HgZn3Se3Te (P3m1)

HgZn3Se3Te was modelled from MgZn3Se3Te (P3m1; itself made from ZnSe by substitution) by replacing Mg by Hg.

r2SCAN: meta-GGA DFT (our DFT code), gave the structure
HSE06: hybrid DFT (VASP), at the r2SCAN geometry

Computing times, on virtual CPUs of a shared AMD EPYC server
Method | k-points | One run
r2SCAN (our DFT code) | 7×7×2 | 50 s on 1 CPU
MN15-L (VASP) | 7×7×2 | not given
DD-RSH-CAM (VASP) | 4×4×1 | not given
HSE06 (VASP) | 4×4×1 | not given
One run is the wall time to compute the 8-atom cell from scratch, at fixed geometry with those k-points, plus any analysis of its bands, orbitals and charges, which differs between methods. One run of DD-RSH-CAM (VASP) leaves out the run for its permittivity.

Spin-orbit coupling is left out of the properties listed below, though the crystal holds Hg and Te. For the thermal conductivity, force constants were fitted to randomly displaced supercells, with k-meshes of their own, for the phonons' Boltzmann equation with three-phonon, four-phonon and isotope scattering. The crystal is perfect, ordered and at its 0 K volume, and conduction and scattering by electrons are left out. With r2SCAN or PBEsol, half of about 90 measured crystals came within a fifth and nine in ten within a factor of 2, not counting the softest and most anharmonic, for which no value is given. Heat that tunnels between modes is added, by Wigner's formula. A random alloy can conduct several times less than an ordered one, and tens of times less if its masses differ widely. A learned potential lacks long-range dipole forces, and is typically 10 to 25% from DFT.

Property | Method and value
Band gap (eV) | r2SCAN gives 0.60, HSE06 gives 1.09
Formation energy (eV/atom) | r2SCAN gives −0.591
Volume per atom (Å³) | r2SCAN gives 25.82
Mean lattice thermal conductivity at 300 K (W/(m K)) | r2SCAN gives 2.49

In r2SCAN the gap is direct; the valence edge is mainly Te p and Se p; the conduction edge is mainly Zn s and Se s. LDA in the program Quantum ESPRESSO disagrees on the band gap, giving 0.00 eV. Local-orbital WC in the program GPAW disagrees on the band gap, giving 0.08 eV. mBJ in the program VASP has no result, as it failed a test of convergence.

At 0 K, r2SCAN finds no imaginary vibration at the zone centre.

The crystal is trigonal, P3m1 (No. 156), with a = 4.163 Å, c = 13.762 Å. Its sites are Hg 1c (2/3, 1/3, 0.7513); Zn 1b (1/3, 2/3, 0.9975), 1c (2/3, 1/3, 0.2619), 1b (1/3, 2/3, 0.4938); Se 1c (2/3, 1/3, 0.4399), 1b (1/3, 2/3, 0.6719), 1c (2/3, 1/3, 0.9437); Te 1b (1/3, 2/3, 0.1899).